Crystal record: Ca2CdH6 (I4/mmm)

This crystal was modelled from Ba2HgH6 (I4/mmm; itself made from Ba2ZnF6 by substitution) by replacing Ba by Ca, then replacing Hg by Cd.

Structure relaxed by r2SCAN in the program VASP. Also run on that structure: the hybrid HSEsol (VASP). Relaxed separately: PBEsol (GPAW) and the machine-learned potential PET-OMAD-S.

Computing times, on virtual CPUs of a shared Intel Xeon server
Method | k-points | One run
r2SCAN (VASP) | 8×8×8 | not given
r2SCAN (GPAW) | 8×8×8 | 2.7 min on 8 CPUs
PBEsol (GPAW) | 8×8×8 | 1.7 min on 2 CPUs
SCAN (GPAW) | 8×8×8 | 3.2 min on 4 CPUs
HSEsol (VASP) | 5×5×5 | not given
PET-OMAD-S | n/a | under 1 s on 1 CPU
One run is the wall time to compute the 9-atom cell from scratch, at fixed geometry with those k-points, plus any analysis of its bands, orbitals and charges, which differs between methods.

A machine-learned potential finds that this structure, once disturbed, distorts and gains at least 54 meV per atom. The density of states is a broadened average over interpolated bands, and can be 20% or more from the value at the Fermi level itself.

Band gap (eV): r2SCAN gives 0.34, HSEsol gives 0.56, PBEsol gives 0.00
Formation energy (eV/atom): r2SCAN gives −0.307, PBEsol gives −0.296, PET-OMAD-S gives −0.306
Volume per atom (Å³): r2SCAN gives 11.39, PBEsol gives 10.89, PET-OMAD-S gives 10.81
Bulk modulus (GPa): PET-OMAD-S gives 47
Density of states at E_F (states/eV per atom): PBEsol gives 0.02
Highest phonon at Γ (cm⁻¹): PET-OMAD-S gives 1351

In r2SCAN the gap is indirect; the valence edge is mainly H s and Cd d; the conduction edge is mainly Cd s and Ca d.

At 0 K, local-orbital PBEsol in the program SIESTA finds it unstable, with imaginary vibration at the zone centre (down to 273i cm⁻¹).

The crystal is tetragonal (I4/mmm). Its primitive cell in fractional coordinates:
a, b, c = 3.955, 3.955, 7.126 Å; α, β, γ = 106.11°, 73.89°, 90°
H 0.6434 0.3566 0.7133
H 0.3566 0.6434 0.2867
H 0.5 0 0
H 0.25 0.25 0.5
H 0.75 0.75 0.5
H 0 0.5 0
Ca 0.8365 0.1635 0.327
Ca 0.1635 0.8365 0.673
Cd 0.5 0.5 0